Relaxed structures: MgBe2Te3

In MgBe2Te3, one Be atom in 12 (site 1 of 2) was replaced by B, Ga or Au. All runs used one cell of 36 atoms, in which the atoms and the lattice relaxed.

B substituting for Be (site 1 of 2) in MgBe2Te3 (Cc), 1 in 12, spin-polarized, relaxed in r2SCAN:
36
Lattice="-1.3223 -6.3366 -6.8184 -1.3286 6.3136 -6.7956 9.5086 -0.0168 -6.8221" pbc="T T T"
Mg 5.723 -1.119 -17.018
Te 4.453 1.258 -16.361
Be 4.566 -3.253 -13.682
Be 0.977 -1.081 -13.663
Mg 8.176 -5.269 -13.633
Mg 4.579 1.086 -13.619
Be 8.172 3.022 -13.649
Te 3.306 -1.289 -12.96
Te 6.911 5.006 -12.937
Te 6.921 -2.952 -12.774
Te 3.247 3.366 -12.752
Te -0.044 0.981 -12.722
Te 7.196 0.964 -12.725
Be 3.457 -5.287 -10.268
Be -0.182 -3.097 -10.26
Be 7.05 -3.078 -10.268
Be 7.058 1.045 -10.259
Be 3.412 3.24 -10.255
Mg 3.434 -1.109 -10.226
Be -0.158 1.024 -10.235
Te 2.166 1.258 -9.545
Te 2.138 -3.395 -9.36
Te -1.161 -1.052 -9.305
Te 6.051 -1.028 -9.332
Te -1.477 2.92 -9.328
Te 5.736 2.938 -9.348
Te 2.418 5.297 -9.329
Be 2.249 -3.277 -6.872
Be 5.915 -1.065 -6.852
B -1.294 -1.092 -6.85
Mg 2.27 1.076 -6.814
Te 0.951 -1.299 -6.161
Te 4.903 1.012 -5.93
Te 0.988 3.361 -5.937
Mg 1.115 -1.101 -3.41
Te -0.126 1.275 -2.726

B substituting for Be (site 1 of 2) in MgBe2Te3 (Cc), 1 in 12, spin-polarized, relaxed in PBEsol (doubtful):
36
Lattice="-1.3588 -6.2988 -6.7001 -1.3438 6.29 -6.6949 9.3919 0.0085 -6.6536" pbc="T T T"
Mg 5.541 -1.081 -16.651
Te 4.328 1.33 -16.095
Be 4.467 -3.231 -13.45
Be 0.897 -1.045 -13.406
Mg 4.463 1.105 -13.365
Mg 8.006 -5.248 -13.314
Te 3.212 -1.282 -12.737
Te 6.772 4.961 -12.676
Te 6.796 -2.871 -12.576
Te 7.112 0.945 -12.541
Te -0.111 0.99 -12.479
Te 3.129 3.386 -12.527
Be 3.364 -5.239 -10.074
Be 6.947 -3.014 -10.09
Be 6.964 1.023 -10.076
Be 3.334 3.239 -10.077
Be -0.25 -3.064 -10.029
Mg 3.342 -1.082 -10.006
Be -0.214 1.039 -10.023
Te 2.086 1.291 -9.356
Te 2.044 -3.378 -9.182
Te -1.514 2.925 -9.199
Te 5.632 2.893 -9.204
Te 2.394 5.293 -9.154
Te -1.229 -1.017 -9.075
Te 5.965 -1.003 -9.147
Be 2.171 -3.251 -6.733
B -1.319 -1.063 -6.734
Be 5.821 -1.048 -6.701
Be -1.336 3.022 -6.745
Mg 2.22 1.11 -6.631
Te 0.9 -1.271 -6.077
Te 4.857 1.024 -5.81
Te 0.93 3.404 -5.797
Mg 1.124 -1.081 -3.335
Te -0.146 1.274 -2.686

B substituting for Be (site 1 of 2) in MgBe2Te3 (Cc), 1 in 12, spin-polarized, relaxed in HSE06:
36
Lattice="-1.3214 -6.3154 -6.7895 -1.3291 6.291 -6.7652 9.4668 -0.0186 -6.7846" pbc="T T T"
Mg 5.688 -1.117 -16.935
Te 4.422 1.263 -16.292
Mg 8.135 -5.256 -13.563
Be 4.543 -3.244 -13.622
Be 0.963 -1.079 -13.6
Mg 4.554 1.083 -13.554
Te 3.282 -1.293 -12.906
Te 6.87 4.975 -12.878
Te 6.886 -2.933 -12.718
Te 7.17 0.948 -12.665
Te -0.047 0.973 -12.658
Te 3.218 3.359 -12.691
Be 3.436 -5.269 -10.222
Be -0.188 -3.086 -10.212
Be 7.019 -3.063 -10.223
Mg 3.413 -1.107 -10.176
Be -0.167 1.018 -10.185
Be 7.023 1.037 -10.21
Be 3.391 3.23 -10.209
Te 2.146 1.26 -9.503
Te 2.117 -3.391 -9.315
Te -1.16 -1.05 -9.25
Te 6.027 -1.025 -9.285
Te -1.481 2.903 -9.286
Te 5.702 2.918 -9.304
Te 2.409 5.279 -9.282
Be 2.233 -3.269 -6.839
B -1.296 -1.088 -6.819
Be 5.886 -1.063 -6.818
Mg 2.257 1.071 -6.776
Be -1.333 3.022 -6.8
Te 0.935 -1.305 -6.137
Te 4.889 1.009 -5.899
Te 0.976 3.356 -5.905
Mg 1.111 -1.097 -3.392
Te -0.133 1.277 -2.718

Ga substituting for Be (site 1 of 2) in MgBe2Te3 (Cc), 1 in 12, spin-polarized, relaxed in r2SCAN:
36
Lattice="-1.2813 -6.3618 -6.8906 -1.2661 6.3579 -6.8901 9.6331 0.0111 -7.0025" pbc="T T T"
Mg 5.915 -1.1 -17.35
Te 4.619 1.229 -16.527
Ga 8.169 -1.046 -14.044
Be 1.116 -1.07 -13.878
Be 8.348 3.152 -13.919
Be 4.648 -3.315 -13.813
Mg 4.663 1.092 -13.787
Te 7.089 5.129 -13.213
Te 3.429 -1.304 -13.126
Te 0.129 1.055 -12.984
Te 3.432 3.418 -12.943
Te 6.923 -3.182 -12.813
Te 7.241 1.251 -12.809
Be -0.035 -3.125 -10.518
Be -0.011 1.119 -10.511
Be 3.563 -5.319 -10.406
Mg 3.554 -1.093 -10.393
Be 7.2 1.136 -10.353
Be 3.562 3.294 -10.415
Be 7.137 -3.14 -10.347
Te -0.999 -1.004 -9.814
Te 2.3 1.301 -9.741
Te 2.266 -3.39 -9.526
Te 6.174 -1.004 -9.491
Te 2.525 5.336 -9.48
Te -1.398 2.943 -9.441
Te 5.885 3.015 -9.436
Be 2.392 -3.258 -7.014
Be 6.014 -1.049 -6.999
Mg 2.35 1.066 -6.998
Mg -1.251 -5.265 -6.905
Te 1.133 -1.303 -6.227
Te 1.079 3.356 -6.117
Te 4.942 0.986 -6.023
Mg 1.142 -1.104 -3.465
Te -0.062 1.32 -2.761

Ga substituting for Be (site 1 of 2) in MgBe2Te3 (Cc), 1 in 12, spin-polarized, relaxed in PBEsol (doubtful):
36
Lattice="-1.2842 -6.3158 -6.8118 -1.2729 6.3222 -6.82 9.5506 0.0129 -6.9048" pbc="T T T"
Mg 5.827 -1.083 -17.134
Te 4.541 1.254 -16.347
Ga 8.126 -1.032 -13.841
Be 8.26 3.136 -13.763
Be 4.58 -3.3 -13.658
Be 1.075 -1.055 -13.716
Mg 4.584 1.076 -13.616
Te 7.006 5.092 -13.065
Te 3.364 -1.318 -12.97
Te 0.121 1.052 -12.831
Te 3.388 3.415 -12.794
Te 6.829 -3.149 -12.671
Te 7.162 1.258 -12.668
Be -0.058 -3.09 -10.391
Be -0.042 1.128 -10.387
Be 3.515 -5.28 -10.286
Be 3.519 3.286 -10.302
Be 7.063 -3.103 -10.229
Mg 3.5 -1.076 -10.248
Be 7.123 1.128 -10.238
Te -1.011 -0.981 -9.676
Te 2.251 1.322 -9.637
Te 2.219 -3.381 -9.412
Te 6.126 -0.987 -9.378
Te 2.507 5.312 -9.364
Te -1.423 2.922 -9.348
Te 5.807 2.98 -9.327
Be 2.387 -3.248 -6.933
Be 5.96 -1.039 -6.916
Mg 2.32 1.072 -6.904
Mg -1.243 -5.226 -6.823
Te 1.158 -1.314 -6.149
Te 1.039 3.359 -6.042
Te 4.907 0.971 -5.946
Mg 1.136 -1.091 -3.402
Te -0.08 1.331 -2.748

Ga substituting for Be (site 1 of 2) in MgBe2Te3 (Cc), 1 in 12, spin-polarized, relaxed in HSE06:
36
Lattice="-1.2782 -6.342 -6.8655 -1.2639 6.3377 -6.8645 9.6029 0.01 -6.9748" pbc="T T T"
Mg 5.893 -1.098 -17.285
Te 4.598 1.231 -16.467
Ga 8.147 -1.041 -13.99
Be 8.32 3.14 -13.869
Be 4.63 -3.309 -13.762
Be 1.108 -1.068 -13.826
Mg 4.643 1.085 -13.73
Te 7.063 5.107 -13.169
Te 3.41 -1.311 -13.079
Te 0.135 1.051 -12.935
Te 3.419 3.412 -12.893
Te 6.891 -3.17 -12.761
Te 7.217 1.254 -12.754
Be -0.036 -3.116 -10.484
Be -0.015 1.119 -10.475
Be 3.55 -5.304 -10.368
Mg 3.54 -1.091 -10.351
Be 3.55 3.285 -10.378
Be 7.111 -3.129 -10.306
Be 7.174 1.132 -10.31
Te -0.991 -1 -9.783
Te 2.286 1.305 -9.71
Te 2.253 -3.388 -9.49
Te 6.16 -1 -9.452
Te -1.402 2.927 -9.406
Te 5.859 2.999 -9.397
Te 2.524 5.32 -9.441
Be 2.391 -3.252 -6.99
Be 5.995 -1.047 -6.973
Mg 2.346 1.063 -6.972
Mg -1.246 -5.246 -6.877
Te 1.141 -1.309 -6.204
Te 1.069 3.35 -6.095
Te 4.934 0.98 -5.996
Mg 1.14 -1.101 -3.447
Te -0.067 1.323 -2.755

Au substituting for Be (site 1 of 2) in MgBe2Te3 (Cc), 1 in 12, spin-polarized, relaxed in r2SCAN:
36
Lattice="-1.259 -6.3461 -6.8313 -1.2729 6.3721 -6.853 9.6404 0.0012 -6.9669" pbc="T T T"
Mg 5.966 -1.071 -17.169
Te 4.624 1.256 -16.444
Au 8.249 -1.039 -13.93
Be 1.114 -1.058 -13.781
Be 8.324 3.153 -13.836
Be 4.684 -3.278 -13.734
Mg 4.67 1.088 -13.715
Te 7.101 5.148 -13.103
Te 3.428 -1.293 -13.039
Te 0.122 1.054 -12.889
Te 3.453 3.432 -12.871
Te 6.959 -3.113 -12.757
Te 7.243 1.221 -12.795
Be -0.029 -3.1 -10.401
Be -0.016 1.135 -10.413
Be 3.568 3.308 -10.359
Be 3.582 -5.32 -10.348
Be 7.142 -3.127 -10.312
Mg 3.563 -1.082 -10.307
Be 7.189 1.13 -10.347
Te 2.305 1.322 -9.681
Te -0.954 -0.981 -9.612
Te 2.288 -3.4 -9.469
Te 6.191 -0.998 -9.437
Te -1.412 2.964 -9.385
Te 5.886 3.018 -9.404
Te 2.509 5.341 -9.439
Be 2.427 -3.304 -6.979
Be 6.039 -1.04 -6.954
Mg 2.346 1.099 -6.947
Mg -1.256 -5.213 -6.848
Te 1.242 -1.336 -6.219
Te 1.05 3.375 -6.059
Te 4.956 0.993 -6.006
Mg 1.121 -1.107 -3.457
Te -0.081 1.316 -2.766

Au substituting for Be (site 1 of 2) in MgBe2Te3 (Cc), 1 in 12, spin-polarized, relaxed in PBEsol:
36
Lattice="-1.2589 -6.3069 -6.7688 -1.2559 6.3164 -6.7783 9.5631 0.0074 -6.8948" pbc="T T T"
Mg 5.925 -1.074 -16.969
Te 4.58 1.253 -16.281
Au 8.189 -1.023 -13.777
Be 8.265 3.126 -13.701
Be 4.628 -3.276 -13.602
Be 1.091 -1.058 -13.646
Mg 4.634 1.051 -13.56
Te 7.046 5.093 -12.964
Te 3.38 -1.318 -12.909
Te 0.134 1.036 -12.758
Te 7.207 1.21 -12.654
Te 3.431 3.408 -12.74
Te 6.871 -3.069 -12.64
Be 3.544 -5.292 -10.252
Be -0.032 -3.085 -10.31
Be -0.023 1.12 -10.309
Be 3.545 3.288 -10.261
Be 7.075 -3.097 -10.217
Mg 3.526 -1.077 -10.185
Be 7.13 1.123 -10.231
Te 2.28 1.329 -9.595
Te -0.928 -0.985 -9.515
Te 2.255 -3.399 -9.38
Te 6.156 -0.984 -9.34
Te -1.413 2.915 -9.291
Te 5.827 2.98 -9.303
Te 2.506 5.3 -9.336
Be 2.415 -3.288 -6.919
Be 5.99 -1.034 -6.886
Mg 2.328 1.086 -6.87
Mg -1.259 -5.174 -6.771
Te 1.236 -1.339 -6.167
Te 1.035 3.362 -6.001
Te 4.93 0.975 -5.94
Mg 1.107 -1.102 -3.422
Te -0.083 1.323 -2.744

Au substituting for Be (site 1 of 2) in MgBe2Te3 (Cc), 1 in 12, spin-polarized, relaxed in HSE06:
36
Lattice="-1.2518 -6.3414 -6.7965 -1.2603 6.3601 -6.8124 9.6127 0.0022 -6.9373" pbc="T T T"
Mg 5.964 -1.077 -17.064
Te 4.621 1.252 -16.355
Au 8.225 -1.038 -13.846
Be 8.304 3.152 -13.763
Mg 8.356 -5.214 -13.744
Be 4.674 -3.286 -13.663
Be 1.118 -1.06 -13.71
Mg 4.658 1.086 -13.629
Te 3.422 -1.305 -12.978
Te 7.086 5.133 -13.031
Te 0.136 1.043 -12.818
Te 3.442 3.437 -12.806
Te 6.937 -3.119 -12.697
Te 7.234 1.228 -12.731
Be -0.002 1.133 -10.353
Be 3.579 -5.325 -10.301
Be -0.013 -3.106 -10.347
Be 7.12 -3.127 -10.264
Mg 3.56 -1.085 -10.251
Be 7.171 1.132 -10.296
Be 3.565 3.308 -10.309
Te 2.309 1.328 -9.64
Te -0.912 -0.988 -9.549
Te 2.291 -3.413 -9.428
Te 6.188 -0.997 -9.393
Te 5.869 3.005 -9.355
Te 2.509 5.332 -9.393
Te -1.402 2.95 -9.333
Be 2.424 -3.315 -6.956
Be 6.022 -1.037 -6.923
Mg 2.348 1.112 -6.913
Te 1.246 -1.34 -6.22
Te 4.948 0.988 -5.977
Te 1.046 3.381 -6.023
Mg 1.107 -1.107 -3.446
Te -0.08 1.321 -2.756
